Relaxed structures: In2PAs

In In2PAs, every P atom was replaced by N or Sb. Each began in the structure of In2PAs, and the atoms and the lattice relaxed within its symmetry.

In2NAs (R3m), relaxed in r2SCAN (VASP):
{"group": "R3m", "cell": {"a": 3.899, "c": 39.178}, "sites": [["As", "3a", 0, 0, 0.008], ["As", "3a", 0, 0, 0.2452], ["In", "3a", 0, 0, 0.0756], ["In", "3a", 0, 0, 0.3114], ["In", "3a", 0, 0, 0.5482], ["In", "3a", 0, 0, 0.8119], ["N", "3a", 0, 0, 0.4931], ["N", "3a", 0, 0, 0.7566]]}

In2NAs (R3m), relaxed in PBEsol (VASP):
{"group": "R3m", "cell": {"a": 3.87, "c": 39.285}, "sites": [["As", "3a", 0, 0, 0.0084], ["As", "3a", 0, 0, 0.2453], ["In", "3a", 0, 0, 0.0761], ["In", "3a", 0, 0, 0.3112], ["In", "3a", 0, 0, 0.5475], ["In", "3a", 0, 0, 0.8118], ["N", "3a", 0, 0, 0.4929], ["N", "3a", 0, 0, 0.7567]]}
